Ti5VO10 (Amm2)

The starting structure is that of Ti3O5 (Cmcm), with 1/6 of the Ti replaced by V in one ordered arrangement.

We optimised the atoms and lattice with plane-wave PBEsol, keeping the symmetry. We then ran r2SCAN on the result. For comparison we relaxed it with the machine-learned potential SevenNet-l3i5.

Computing times, on virtual CPUs of a shared Intel Xeon (Granite Rapids) server
Method | k-points | One run
PBEsol | 3×9×9 | 79 s on 8 CPUs
r2SCAN | 3×9×9 | 3.9 min on 4 CPUs
HSE06 | 2×5×5 | 6.1 min on 12 CPUs
SevenNet-l3i5 | n/a | 1.2 s on 1 CPU
One run is the wall time to compute the 16-atom cell from scratch, at fixed geometry with those k-points, plus any analysis of its bands, orbitals and charges, which differs between methods.

The density of states is a broadened average over interpolated bands, and can be 20% or more from the value at the Fermi level itself. PBEsol often misses the gap of magnetic compounds like this one. Bulk Ti5VO10 was computed with parallel spins. At its relaxed geometry under PBEsol, one antiparallel start ends within 15 meV per magnetic atom, so the true order is left open.

The crystal is orthorhombic (Amm2). Its primitive cell in extended XYZ format, in Å:
16
Lattice="9.834 0 0 0 1.8913 4.8536 0 -1.8913 4.8536" pbc="T T T"
O 4.917 0 2.537
O 0 0 7.094
O 3.654 0 5.329
O 1.274 0 4.381
O 8.56 0 4.381
O 6.18 0 5.329
O 8.041 0 1.784
O 6.697 0 7.938
O 3.137 0 7.938
O 1.793 0 1.784
Ti 4.917 0 6.774
Ti 1.855 0 6.16
Ti 3.025 0 3.561
Ti 6.809 0 3.561
Ti 7.979 0 6.16
V 0 0 2.946

Formation energy (eV/atom): PBEsol gives −2.925
Bulk modulus (GPa): SevenNet-l3i5 gives 149
Density of states within 0.4 eV of E_F (states/eV per atom): PBEsol gives 0.59, r2SCAN gives 0.46

At 0 K, SevenNet-l3i5 finds no imaginary vibration in a supercell of 64 atoms.